Trigonal Cu2Cr3GaO8 from first principles

The starting structure is that of Li2Mn3GaO8 (C2/m), with Mn replaced by Cr, and Li replaced by Cu.

Method
VASP relaxed the atoms and the lattice in PBE+U, with PBE PAW potentials (O, Cr_pv, Cu, Ga_d), a 520 eV cutoff, Gaussian smearing of 0.05 eV, U = 3.7 eV on Cr d and 5×5×5 k-points along the computed cell's own vectors. r2SCAN was run once at that geometry, with no U, from the same starting spins. Its potential for Cr has the 3p shell in the core. The spins are collinear and spin–orbit coupling is left out, so no moment has an orbital part. An atom's moment is the part within a sphere round it, so the atoms' moments needn't add up to the cell's. In a test, such moments on V to Ni lay typically 0.2 to 0.4 μB from measured ordered moments. In a test, a search of spin orders like the one below ended with antiparallel spins for three in four known antiferromagnets, and with parallel ones for seven in eight ferromagnets.

Computing times, on virtual CPUs of a shared Intel Xeon server
Method | k-points | Work | Runs | Total CPU time
PBE+U (VASP) | 5×5×5 | 1 cell of 14 atoms, relaxed | 6 | 36 h
r2SCAN (VASP) | 5×5×5 | 1 cell of 14 atoms, fixed geometry | 1 | 3.1 h
A total includes any relaxation, mostly from another method's geometry, and further runs for band edges, spin states, other properties or references, whose cells and meshes can differ.

In a metal, r2SCAN tends to overstate moments. The PBE+U formation energy is against the pure elements, each relaxed by the same method but with no U on Cr. It includes the fitted corrections of Wang et al. (2021) that the Materials Project uses: −0.687 eV for each O and −1.999 eV for each Cr. In a test on known compounds, such values lay typically 0.05 eV per atom from measured enthalpies, and over 0.18 in one case of ten. It doesn't show whether the crystal is stable against other compounds.

Results
Net spin moment of the 14-atom cell: PBE+U gives 7.00 μB, r2SCAN gives 7.00 μB
Formation energy: PBE+U gives −1.899 eV/atom
Volume: PBE+U gives 10.80 Å³ per atom

In PBE+U the state given has antiparallel spins that don't cancel, and no gap or one of under 0.1 eV. Its spins started with sizes of 4 μB on Cr and 1 μB on Cu. The crystal was first relaxed from a start with parallel spins, and two other patterns of signs were then tried at that geometry. The first state is the one given. The nearest other had antiparallel spins that cancel, and lay 38 meV per atom of Cr or Cu above it. An order that wasn't tried may lie lower. The relaxation kept the symmetry of the atoms and their starting spins. Any distortions of under 0.02 Å were then averaged out. The crystal started in the space group C2/m and ended in R-3m.

Structure
The crystal is trigonal, R-3m (No. 166, hexagonal axes), with a = 5.984 Å, c = 14.623 Å. These and the sites are of the conventional cell, and the computed one has 14 atoms.

Element | Site | Position | Spin moment in PBE+U (μB) | Spin moment in r2SCAN (μB)
O | 6c | 0, 0, 0.2623 | −0.12 | −0.11
O | 18h | 0.1826, 0.3653, 0.0793 | −0.11 | −0.06
Cr | 9e | 0, 1/2, 0 | 2.93 | 2.80
Cu | 6c | 0, 0, 0.1258 | −0.55 | −0.51
Ga | 3b | 0, 0, 1/2 | 0.03 | 0.04